LiCaZrAu (F-43m)

LiCaZrAu was built from LiMgZrAu (F-43m) by replacing Mg by Ca.

We optimised the atoms and lattice with plane-wave r2SCAN in VASP, keeping the symmetry. For comparison we relaxed it with PBEsol (Quantum ESPRESSO), AM05+SOC (VASP) and the machine-learned potential PET-OMAD-S+D3(BJ).

Computing times, on virtual CPUs of a shared Intel Xeon server
Method | k-points | One run
r2SCAN (VASP) | 8×8×8 | not given
PBEsol (Quantum ESPRESSO) | 8×8×8 | 2.7 min on 1 CPU
AM05+SOC (VASP) | 8×8×8 | not given
SCAN+rVV10 (VASP) | 8×8×8 | not given
HSE06 (Quantum ESPRESSO) | 5×5×5 | 35 min on 8 CPUs
PET-OMAD-S+D3(BJ) | n/a | under 1 s on 1 CPU
One run is the wall time to compute the 4-atom cell from scratch, at fixed geometry with those k-points, plus any analysis of its bands, orbitals and charges, which differs between methods.

The crystal is cubic (F-43m). Its primitive cell in POSCAR format:
LiCaZrAu
1.0
0 3.4956 3.4956
3.4956 0 3.4956
3.4956 3.4956 0
Li Ca Zr Au
1 1 1 1
Direct
0 0 0
0.75 0.75 0.75
0.25 0.25 0.25
0.5 0.5 0.5

Property | r2SCAN | PBEsol | AM05+SOC | PET-OMAD-S+D3(BJ)
Formation energy (eV/atom) | −0.176 | −0.149 | −0.129 | −0.188
Volume per atom (Å³) | 21.36 | 20.72 | 20.76 | 19.47
Bulk modulus (GPa) | n/a | 69 | n/a | 77
Shear modulus (GPa) | n/a | 31 | n/a | 31
Debye temperature from elasticity (K) | n/a | 261 | n/a | 259
Highest TO phonon at Γ (cm⁻¹) | n/a | 324 | n/a | 343

It has no band gap in r2SCAN.

At 0 K, PBEsol finds no imaginary vibration at the zone centre.